Computed properties of InBN2 (Pmma)

This crystal was modelled from AlBN2 (Pmma; itself made from BN by substitution) by replacing Al by In.

How was it computed?
rev-vdW-DF2: plane-wave DFT (VASP), gave the structure
HSE06@PBE: hybrid DFT (GPAW), at the rev-vdW-DF2 geometry

Computing times, on virtual CPUs of a shared server
Method | k-points | One run
rev-vdW-DF2 (VASP) | 6×14×8 | not given
HSE06@PBE (GPAW) | 3×8×4 | 5 min on 6 CPUs
One run is the wall time to compute the 8-atom cell from scratch, at fixed geometry with those k-points, plus any analysis of its bands, orbitals and charges, which differs between methods.

A machine-learned potential finds that this structure, once disturbed, distorts and gains at least 464 meV per atom.

Where are the atoms?
{"space_group": "Pmma (No. 51)", "abc_angstrom": [6.394, 2.844, 5.571], "angles": [90, 90, 90], "sites": [["B", "2e", 0.25, 0, 0.1185], ["N", "2f", 0.75, 0.5, 0.0001], ["N", "2e", 0.25, 0, 0.3724], ["In", "2f", 0.25, 0.5, 0.6332]]}

In has 3 N at 2.03 to 2.04 Å; B has 3 N at 1.41 to 1.57 Å.

What does the calculation predict?
Band gap (eV): rev-vdW-DF2 gives 0.30, HSE06@PBE gives 1.40
Formation energy (eV/atom): rev-vdW-DF2 gives −0.020
Volume per atom (Å³): rev-vdW-DF2 gives 12.67
Harmonic-mean electron mass (m_e): rev-vdW-DF2 gives 0.197

In rev-vdW-DF2 the gap is direct; the valence edge is mainly N p; the conduction edge is mainly N s, N p and In s. Local-orbital vdW-DF in the program SIESTA has no result, as it relaxes the crystal to another structure.